Relaxed structures: Ru2As2TeSe

Hydrostatic pressure was applied to Ru2As2TeSe. The atoms and the lattice relaxed at each pressure.

Ru2As2TeSe (P-1), at 2 GPa, relaxed in HSE06 (VASP):
{"group": "P-1", "cell": {"a": 6.161, "b": 6.179, "c": 6.242, "alpha": 66.78, "beta": 89.14, "gamma": 89.09}, "sites": [["As", "2i", 0.1437, 0.1505, 0.1707], ["As", "2i", 0.3619, 0.1514, 0.6754], ["Ru", "2i", 0.0042, 0.2176, 0.7967], ["Ru", "2i", 0.4926, 0.2231, 0.2891], ["Se", "2i", 0.3803, 0.659, 0.1327], ["Te", "2i", 0.1254, 0.6557, 0.633]]}

Ru2As2TeSe (P-1), at 2 GPa, relaxed in PBEsol (Quantum ESPRESSO):
{"group": "P-1", "cell": {"a": 6.166, "b": 6.201, "c": 6.274, "alpha": 66.5, "beta": 88.92, "gamma": 88.76}, "sites": [["As", "2i", 0.1466, 0.1492, 0.1701], ["As", "2i", 0.3595, 0.1511, 0.675], ["Ru", "2i", 0.0025, 0.2173, 0.7986], ["Ru", "2i", 0.4921, 0.224, 0.2886], ["Se", "2i", 0.3771, 0.6568, 0.1303], ["Te", "2i", 0.1276, 0.6552, 0.632]]}

Ru2As2TeSe (P-1), at 2 GPa, relaxed in r2SCAN (VASP):
{"group": "P-1", "cell": {"a": 6.196, "b": 6.243, "c": 6.296, "alpha": 66.85, "beta": 89.13, "gamma": 89.07}, "sites": [["As", "2i", 0.1441, 0.1498, 0.1695], ["As", "2i", 0.3605, 0.1496, 0.6734], ["Ru", "2i", 0.0052, 0.2167, 0.7962], ["Ru", "2i", 0.4921, 0.2224, 0.2888], ["Se", "2i", 0.3787, 0.6577, 0.1332], ["Te", "2i", 0.1263, 0.6543, 0.6339]]}

Ru2As2TeSe (P-1), at 4 GPa, relaxed in HSE06 (VASP):
{"group": "P-1", "cell": {"a": 6.139, "b": 6.151, "c": 6.218, "alpha": 66.7, "beta": 89.12, "gamma": 89.06}, "sites": [["As", "2i", 0.1439, 0.1509, 0.1711], ["As", "2i", 0.362, 0.152, 0.6759], ["Ru", "2i", 0.0038, 0.2179, 0.7969], ["Ru", "2i", 0.4927, 0.2234, 0.289], ["Se", "2i", 0.3801, 0.6591, 0.1326], ["Te", "2i", 0.1256, 0.6559, 0.6328]]}

Ru2As2TeSe (P-1), at 4 GPa, relaxed in PBEsol (Quantum ESPRESSO):
{"group": "P-1", "cell": {"a": 6.145, "b": 6.172, "c": 6.249, "alpha": 66.43, "beta": 88.9, "gamma": 88.73}, "sites": [["As", "2i", 0.1467, 0.1496, 0.1705], ["As", "2i", 0.3598, 0.1519, 0.6757], ["Ru", "2i", 0.0021, 0.2175, 0.7987], ["Ru", "2i", 0.4922, 0.2243, 0.2886], ["Se", "2i", 0.377, 0.657, 0.1303], ["Te", "2i", 0.1277, 0.6555, 0.6318]]}

Ru2As2TeSe (P-1), at 4 GPa, relaxed in r2SCAN (VASP):
{"group": "P-1", "cell": {"a": 6.173, "b": 6.213, "c": 6.27, "alpha": 66.77, "beta": 89.11, "gamma": 89.04}, "sites": [["As", "2i", 0.1442, 0.1502, 0.17], ["As", "2i", 0.3608, 0.1503, 0.674], ["Ru", "2i", 0.0048, 0.217, 0.7964], ["Ru", "2i", 0.4923, 0.2229, 0.2887], ["Se", "2i", 0.3785, 0.6579, 0.1331], ["Te", "2i", 0.1265, 0.6545, 0.6337]]}

Ru2As2TeSe (P-1), at 6 GPa, relaxed in HSE06 (VASP):
{"group": "P-1", "cell": {"a": 6.118, "b": 6.125, "c": 6.196, "alpha": 66.61, "beta": 89.1, "gamma": 89.02}, "sites": [["As", "2i", 0.1439, 0.1513, 0.1714], ["As", "2i", 0.362, 0.1524, 0.6763], ["Ru", "2i", 0.0034, 0.2181, 0.797], ["Ru", "2i", 0.4927, 0.2239, 0.289], ["Se", "2i", 0.3798, 0.6592, 0.1324], ["Te", "2i", 0.126, 0.656, 0.6325]]}

Ru2As2TeSe (P-1), at 6 GPa, relaxed in PBEsol (Quantum ESPRESSO):
{"group": "P-1", "cell": {"a": 6.125, "b": 6.146, "c": 6.225, "alpha": 66.36, "beta": 88.88, "gamma": 88.7}, "sites": [["As", "2i", 0.1469, 0.15, 0.1709], ["As", "2i", 0.3601, 0.1525, 0.6763], ["Ru", "2i", 0.0017, 0.2177, 0.7989], ["Ru", "2i", 0.4923, 0.2245, 0.2886], ["Se", "2i", 0.377, 0.6572, 0.1302], ["Te", "2i", 0.1279, 0.6557, 0.6316]]}

Ru2As2TeSe (P-1), at 6 GPa, relaxed in r2SCAN (VASP):
{"group": "P-1", "cell": {"a": 6.151, "b": 6.185, "c": 6.246, "alpha": 66.7, "beta": 89.1, "gamma": 89.01}, "sites": [["As", "2i", 0.1443, 0.1507, 0.1704], ["As", "2i", 0.361, 0.151, 0.6746], ["Ru", "2i", 0.0044, 0.2172, 0.7965], ["Ru", "2i", 0.4924, 0.2232, 0.2887], ["Se", "2i", 0.3784, 0.6581, 0.133], ["Te", "2i", 0.1267, 0.6548, 0.6335]]}
